Relaxed structures: SnGe2

Films of SnGe2 with (001) faces were cut to different thicknesses. Hydrogen caps every broken bond. The in-plane lattice was held at the bulk's, and all atoms relaxed.

The (001) surface of SnGe2 (Imma), 6.0 Å film, hydrogen-capped, relaxed in r2SCAN:
24
Lattice="4.2057 0 0 0 12.7094 0 0 0 19.6713" pbc="T T F"
H 2.103 1.816 5.839
H 2.103 4.539 5.839
Sn 2.103 3.177 6.88
H 2.103 8.486 6.883
H 2.103 10.578 6.883
H 2.103 0.268 7.341
H 2.103 6.087 7.341
Ge 2.103 7.46 8.014
Ge 2.103 11.604 8.014
Sn 0 3.177 8.655
Ge 0 7.476 9.329
Ge 0 11.588 9.329
Ge 0 1.122 10.343
Ge 0 5.233 10.343
Sn 0 9.532 11.016
Ge 2.103 1.105 11.657
Ge 2.103 5.249 11.657
H 2.103 6.623 12.33
H 2.103 12.441 12.33
H 2.103 2.131 12.789
H 2.103 4.223 12.789
Sn 2.103 9.532 12.792
H 2.103 8.17 13.832
H 2.103 10.894 13.832

The (001) surface of SnGe2 (Imma), 6.0 Å film, hydrogen-capped, relaxed in PBEsol:
24
Lattice="4.1877 0 0 0 12.6908 0 0 0 19.6713" pbc="T T F"
H 2.094 1.792 5.948
H 2.094 4.554 5.948
H 2.094 8.566 6.91
H 2.094 10.47 6.91
Sn 2.094 3.173 6.977
H 2.094 0.241 7.185
H 2.094 6.104 7.185
Ge 2.094 7.439 7.965
Ge 2.094 11.597 7.965
Sn 0 3.173 8.745
Ge 0 7.441 9.284
Ge 0 11.595 9.284
Ge 0 1.095 10.388
Ge 0 5.25 10.388
Sn 0 9.518 10.926
Ge 2.094 1.094 11.707
Ge 2.094 5.252 11.707
H 2.094 6.587 12.486
H 2.094 12.449 12.486
Sn 2.094 9.518 12.694
H 2.094 2.22 12.762
H 2.094 4.125 12.762
H 2.094 8.137 13.723
H 2.094 10.899 13.723

The (001) surface of SnGe2 (Imma), 9.0 Å film, hydrogen-capped, relaxed in r2SCAN:
30
Lattice="4.2057 0 0 0 12.7094 0 0 0 22.6696" pbc="T T F"
H 2.103 1.836 6.331
H 2.103 4.518 6.331
H 2.103 0.073 6.666
H 2.103 6.282 6.666
H 2.103 8.679 7.049
H 2.103 10.385 7.049
Sn 2.103 3.177 7.386
Ge 2.103 7.333 7.77
Ge 2.103 11.731 7.77
Ge 0 7.282 9.088
Ge 0 11.782 9.088
Sn 0 3.177 9.162
Sn 0 9.532 10.458
Ge 0 0.975 10.646
Ge 0 5.38 10.646
Ge 2.103 0.975 12.024
Ge 2.103 5.38 12.024
Sn 2.103 9.532 12.211
Sn 2.103 3.177 13.507
Ge 2.103 7.282 13.582
Ge 2.103 11.782 13.582
Ge 0 7.333 14.9
Ge 0 11.731 14.9
Sn 0 3.177 15.284
H 0 8.679 15.621
H 0 10.385 15.621
H 0 0.073 16.003
H 0 6.282 16.003
H 0 1.836 16.339
H 0 4.518 16.339

The (001) surface of SnGe2 (Imma), 9.0 Å film, hydrogen-capped, relaxed in PBEsol:
30
Lattice="4.1877 0 0 0 12.6908 0 0 0 22.6696" pbc="T T F"
H 2.094 1.798 6.396
H 2.094 4.548 6.396
H 2.094 0.101 6.655
H 2.094 6.244 6.655
H 2.094 8.698 7.028
H 2.094 10.339 7.028
Sn 2.094 3.173 7.428
Ge 2.094 7.33 7.753
Ge 2.094 11.706 7.753
Ge 0 7.278 9.076
Ge 0 11.758 9.076
Sn 0 3.173 9.202
Sn 0 9.518 10.455
Ge 0 0.957 10.648
Ge 0 5.389 10.648
Ge 2.094 0.957 12.022
Ge 2.094 5.389 12.022
Sn 2.094 9.518 12.215
Sn 2.094 3.173 13.468
Ge 2.094 7.278 13.594
Ge 2.094 11.758 13.594
Ge 0 7.33 14.916
Ge 0 11.706 14.916
Sn 0 3.173 15.241
H 0 8.698 15.642
H 0 10.339 15.642
H 0 0.101 16.015
H 0 6.244 16.015
H 0 1.798 16.274
H 0 4.548 16.274
